Relaxed structures: In2GaAlN4

One point defect at a time was put into In2GaAlN4: In-on-Ga antisite; Al interstitial. The perfect cell has 32 atoms. Its lattice was held, and the atoms relaxed.

In2GaAlN4 (Pm), relaxed in PBEsol (Quantum ESPRESSO):
{"group": "Pm", "cell": {"a": 5.417, "b": 3.317, "c": 5.806, "beta": 90.07}, "sites": [["Al", "1a", 0.5014, 0, 0.6623], ["Ga", "1a", 0.0004, 0, 0.3402], ["In", "1b", 0.0007, 0.5, 0.8241], ["In", "1b", 0.5023, 0.5, 0.1733], ["N", "1a", 0.1527, 0, 0.6429], ["N", "1a", 0.6419, 0, 0.3646], ["N", "1b", 0.1019, 0.5, 0.1827], ["N", "1b", 0.5987, 0.5, 0.8099]]}

A neutral In-on-Ga antisite in In2GaAlN4 (Pm), 32-atom cell, relaxed in PBEsol (Quantum ESPRESSO):
32
Lattice="-5.4132 0 5.8026 5.42 0 5.809 -5.4166 6.6339 -0.0032" pbc="T T T"
N -2.172 1.653 1.116
N 0.88 0 1.914
Al -2.695 3.315 1.965
N -4.577 3.339 2.086
N -2.089 0 3.706
N -1.927 3.301 3.685
In 0.022 0 3.844
Ga -5.409 3.296 3.828
Ga 0.007 3.338 3.831
N -4.892 1.645 4.724
In -2.736 1.68 4.813
In 2.767 1.676 4.811
N 0.623 1.796 4.823
N -4.793 4.838 4.82
In -8.152 4.954 4.81
In -2.649 4.958 4.808
In -5.416 1.676 6.798
In -5.408 4.944 6.849
In 0 4.958 6.801
N -2.155 1.675 6.904
In 0.009 1.69 6.852
N -7.571 4.959 6.9
N -2.168 4.981 6.922
Al -2.667 0 7.728
Al 2.683 0 7.761
Al -2.692 3.319 7.771
N 0.799 0 7.856
N -4.574 3.295 7.892
N -1.955 0 9.482
N -1.923 3.333 9.491
Ga -0.002 0 9.622
N -4.889 4.989 10.53

A neutral Al interstitial in In2GaAlN4 (Pm), 32-atom cell, relaxed in PBEsol (Quantum ESPRESSO):
33
Lattice="-5.4132 0 5.8026 5.42 0 5.809 -5.4166 6.6339 -0.0032" pbc="T T T"
In -0.313 1.709 1.198
N 0.921 0.086 1.892
Al -2.746 3.426 1.853
N -4.611 3.41 2.109
N -1.627 0.025 3.352
N -1.627 3.393 3.352
Ga 0.29 3.574 3.682
Ga -5.127 6.477 3.679
Ga -5.545 3.376 3.823
N -2.074 6.501 3.779
Al -1.443 1.709 4.065
N 0.407 1.709 4.64
In 2.779 1.709 4.705
N -4.79 4.935 4.721
N -5.436 1.709 4.832
In -2.636 4.704 4.777
In -8.053 5.347 4.773
In -3.369 1.709 5.501
In 0.069 1.709 6.842
In -5.401 5.02 6.767
N -2.139 4.994 6.847
In 0.016 5.032 6.77
N -7.556 5.057 6.844
N 2.99 1.709 6.854
N -2.007 1.709 7.334
N -4.492 3.332 7.695
Al -2.743 6.625 7.659
Al -2.613 0.009 7.809
Al -2.613 3.409 7.809
N 0.809 0.007 7.918
Ga -0.125 0.041 9.632
N -2.071 3.55 9.585
N -4.786 5.117 10.527
